Crystal record: Pb2HfSnO6 (P4/mmm)

This crystal was built from Pb2TiSnO6 (P4/mmm; itself made from BaTiO3 by substitution) by replacing Ti by Hf.

Method
Structure relaxed by PBE in the program VASP. Also run on that structure: r2SCAN (VASP). Relaxed separately: the machine-learned potential MACE-MPA-0.

Computing times, on virtual CPUs of a shared server
Method | k-points | One run
PBE (VASP) | 8×8×4 | 3.5 min on 1 CPU
r2SCAN (VASP) | 8×8×4 | 3.4 min on 2 CPUs
MACE-MPA-0 | n/a | under 1 s on 1 CPU
One run is the wall time to compute the 10-atom cell from scratch, at fixed geometry with those k-points, plus any analysis of its bands, orbitals and charges, which differs between methods.

A machine-learned potential finds that this structure, once disturbed, distorts and gains at least 32 meV per atom. Spin-orbit coupling is left out of the properties listed below, though the crystal holds Pb.

Structure
The crystal is tetragonal (P4/mmm). Its primitive cell in JSON:
{"lattice_angstrom": [[4.1516, 0.0, 0.0], [0.0, 4.1516, 0.0], [0.0, 0.0, 8.2277]], "species": ["O", "O", "O", "O", "O", "O", "Hf", "Sn", "Pb", "Pb"], "fractional": [[0.0, 0.0, 0.2513], [0.5, 0.0, 0.0], [0.0, 0.5, 0.0], [0.0, 0.0, 0.7487], [0.5, 0.0, 0.5], [0.0, 0.5, 0.5], [0.0, 0.0, 0.0], [0.0, 0.0, 0.5], [0.5, 0.5, 0.2524], [0.5, 0.5, 0.7476]]}

Stability
At 0 K, MACE-MPA-0 finds it unstable, with imaginary vibration at the zone centre (down to 111i cm⁻¹).

Properties
Property | PBE | MACE-MPA-0 | r2SCAN
Band gap (eV) | 2.30 | n/a | 2.80
Formation energy (eV/atom) | −1.963 | −2.107 | n/a
Volume per atom (Å³) | 14.18 | 14.15 | n/a
Harmonic-mean electron mass (m_e) | 0.309 | n/a | n/a

In PBE the gap is indirect; the valence edge is mainly O p.